Relaxed structures: HfFeGe

One point defect at a time was put into HfFeGe: Ge vacancy; Fe-on-Ge antisite; Hf interstitial. The perfect cell has 24 atoms. Its lattice was held, and the atoms relaxed.

A neutral Ge vacancy in HfFeGe (P4/nmm), 24-atom cell, spin-polarized, relaxed in r2SCAN:
{"group": "I4mm", "cell": {"a": 7.813, "c": 12.311}, "sites": [["Fe", "8d", 0, 0.22, 0.4873], ["Fe", "8d", 0, 0.2392, 0.0041], ["Ge", "2a", 0, 0, 0.875], ["Ge", "4b", 0, 0.5, 0.3809], ["Ge", "8c", 0.2489, 0.2489, 0.623], ["Hf", "2a", 0, 0, 0.1848], ["Hf", "2a", 0, 0, 0.6621], ["Hf", "4b", 0, 0.5, 0.1568], ["Hf", "8c", 0.2435, 0.2435, 0.8402]]}

A neutral Ge vacancy in HfFeGe (P4/nmm), 24-atom cell, spin-polarized, relaxed in PBEsol:
{"group": "I4mm", "cell": {"a": 7.674, "c": 12.437}, "sites": [["Fe", "8d", 0, 0.2236, 0.4911], ["Fe", "8d", 0, 0.2516, 0.0026], ["Ge", "2a", 0, 0, 0.8899], ["Ge", "4b", 0, 0.5, 0.386], ["Ge", "8c", 0.2492, 0.2492, 0.6171], ["Hf", "2a", 0, 0, 0.1604], ["Hf", "2a", 0, 0, 0.6651], ["Hf", "4b", 0, 0.5, 0.1561], ["Hf", "8c", 0.2457, 0.2457, 0.8431]]}

A neutral Fe-on-Ge antisite in HfFeGe (P4/nmm), 24-atom cell, spin-polarized, relaxed in r2SCAN:
{"group": "I4mm", "cell": {"a": 7.813, "c": 12.311}, "sites": [["Fe", "2a", 0, 0, 0.399], ["Fe", "8d", 0, 0.2346, 0.9982], ["Fe", "8d", 0, 0.2549, 0.4999], ["Ge", "2a", 0, 0, 0.8635], ["Ge", "4b", 0, 0.5, 0.3766], ["Ge", "8c", 0.2477, 0.2477, 0.1226], ["Hf", "2a", 0, 0, 0.1786], ["Hf", "2a", 0, 0, 0.6504], ["Hf", "4b", 0, 0.5, 0.1574], ["Hf", "8c", 0.2467, 0.2467, 0.3394]]}

A neutral Fe-on-Ge antisite in HfFeGe (P4/nmm), 24-atom cell, spin-polarized, relaxed in PBEsol:
{"group": "I4mm", "cell": {"a": 7.674, "c": 12.437}, "sites": [["Fe", "2a", 0, 0, 0.3924], ["Fe", "8d", 0, 0.2424, 0.4957], ["Fe", "8d", 0, 0.2487, 0.0013], ["Ge", "2a", 0, 0, 0.8839], ["Ge", "4b", 0, 0.5, 0.3866], ["Ge", "8c", 0.2497, 0.2497, 0.1142], ["Hf", "2a", 0, 0, 0.1682], ["Hf", "2a", 0, 0, 0.6549], ["Hf", "4b", 0, 0.5, 0.1541], ["Hf", "8c", 0.247, 0.247, 0.3436]]}

A neutral Hf interstitial in HfFeGe (P4/nmm), 24-atom cell, relaxed in r2SCAN:
{"group": "I-4m2", "cell": {"a": 7.813, "c": 12.311}, "sites": [["Fe", "2a", 0, 0, 0], ["Fe", "2b", 0, 0, 0.5], ["Fe", "4f", 0, 0.5, 0.0147], ["Fe", "8g", 0.2497, 0.2497, 0.5], ["Ge", "8i", 0, 0.2437, 0.3873], ["Ge", "8i", 0, 0.27, 0.8891], ["Hf", "2c", 0, 0.5, 0.25], ["Hf", "8i", 0, 0.2107, 0.1439], ["Hf", "8i", 0, 0.2458, 0.6526]]}

A neutral Hf interstitial in HfFeGe (P4/nmm), 24-atom cell, relaxed in PBEsol:
{"group": "I-4m2", "cell": {"a": 7.674, "c": 12.437}, "sites": [["Fe", "2a", 0, 0, 0], ["Fe", "2b", 0, 0, 0.5], ["Fe", "4f", 0, 0.5, 0.0144], ["Fe", "8g", 0.2488, 0.2488, 0.5], ["Ge", "8i", 0, 0.2432, 0.3868], ["Ge", "8i", 0, 0.2721, 0.8893], ["Hf", "2c", 0, 0.5, 0.25], ["Hf", "8i", 0, 0.2102, 0.1446], ["Hf", "8i", 0, 0.2455, 0.6586]]}
